Relaxed structures: BaMn2Bi2

In BaMn2Bi2, one Bi atom in 10 was replaced by Se or Sb. All runs used one cell of 25 atoms, in which the atoms and the lattice relaxed.

BaMn2Bi2 (I4/mmm), spin-polarized, not the ground state, relaxed in r2SCAN:
{"group": "I4/mmm", "cell": {"a": 4.595, "c": 14.478}, "sites": [["Ba", "2a", 0, 0, 0], ["Bi", "4e", 0, 0, 0.3703], ["Mn", "4d", 0, 0.5, 0.25]]}

Se substituting for Bi in BaMn2Bi2 (I4/mmm), 1 in 10, spin-polarized, not the ground state, relaxed in r2SCAN:
{"group": "I4", "cell": {"a": 10.191, "c": 14.442}, "sites": [["Ba", "2a", 0, 0, 0.5932], ["Ba", "8c", 0.098, 0.7024, 0.1004], ["Bi", "2a", 0, 0, 0.9708], ["Bi", "8c", 0.0991, 0.7003, 0.4705], ["Bi", "8c", 0.1079, 0.6981, 0.7306], ["Mn", "4b", 0, 0.5, 0.3498], ["Mn", "8c", 0.0934, 0.1857, 0.3499], ["Mn", "8c", 0.0973, 0.2033, 0.849], ["Se", "2a", 0, 0, 0.2341]]}

Se substituting for Bi in BaMn2Bi2 (I4/mmm), 1 in 10, spin-polarized, not the ground state, relaxed in PBEsol (doubtful: it relaxed to a cell whose proportions differ from the given one's by over 8%):
{"group": "I4", "cell": {"a": 10.055, "c": 13.116}, "sites": [["Ba", "2a", 0, 0, 0.2068], ["Ba", "8c", 0.0972, 0.7043, 0.6993], ["Bi", "2a", 0, 0, 0.5603], ["Bi", "8c", 0.0959, 0.7032, 0.0702], ["Bi", "8c", 0.1127, 0.6962, 0.3352], ["Mn", "4b", 0, 0.5, 0.4509], ["Mn", "8c", 0.0899, 0.176, 0.9468], ["Mn", "8c", 0.0954, 0.2105, 0.4487], ["Se", "2a", 0, 0, 0.8299]]}

Sb substituting for Bi in BaMn2Bi2 (I4/mmm), 1 in 10, spin-polarized, not the ground state, relaxed in r2SCAN:
{"group": "I4", "cell": {"a": 10.254, "c": 14.449}, "sites": [["Ba", "2a", 0, 0, 0.1998], ["Ba", "8c", 0.0987, 0.7025, 0.7015], ["Bi", "2a", 0, 0, 0.5705], ["Bi", "8c", 0.0995, 0.7008, 0.0701], ["Bi", "8c", 0.1, 0.6999, 0.3295], ["Mn", "4b", 0, 0.5, 0.4502], ["Mn", "8c", 0.0988, 0.1975, 0.948], ["Mn", "8c", 0.1003, 0.2003, 0.4499], ["Sb", "2a", 0, 0, 0.8336]]}

Sb substituting for Bi in BaMn2Bi2 (I4/mmm), 1 in 10, spin-polarized, not the ground state, relaxed in PBEsol (doubtful: it relaxed to a cell whose proportions differ from the given one's by over 8%):
{"group": "I4", "cell": {"a": 10.144, "c": 13.072}, "sites": [["Ba", "2a", 0, 0, 0.2025], ["Ba", "8c", 0.0988, 0.6985, 0.7003], ["Bi", "2a", 0, 0, 0.5713], ["Bi", "8c", 0.1021, 0.7014, 0.0675], ["Bi", "8c", 0.1083, 0.6981, 0.3348], ["Mn", "4b", 0, 0.5, 0.4509], ["Mn", "8c", 0.0906, 0.1851, 0.9482], ["Mn", "8c", 0.0934, 0.1991, 0.4495], ["Sb", "2a", 0, 0, 0.8233]]}
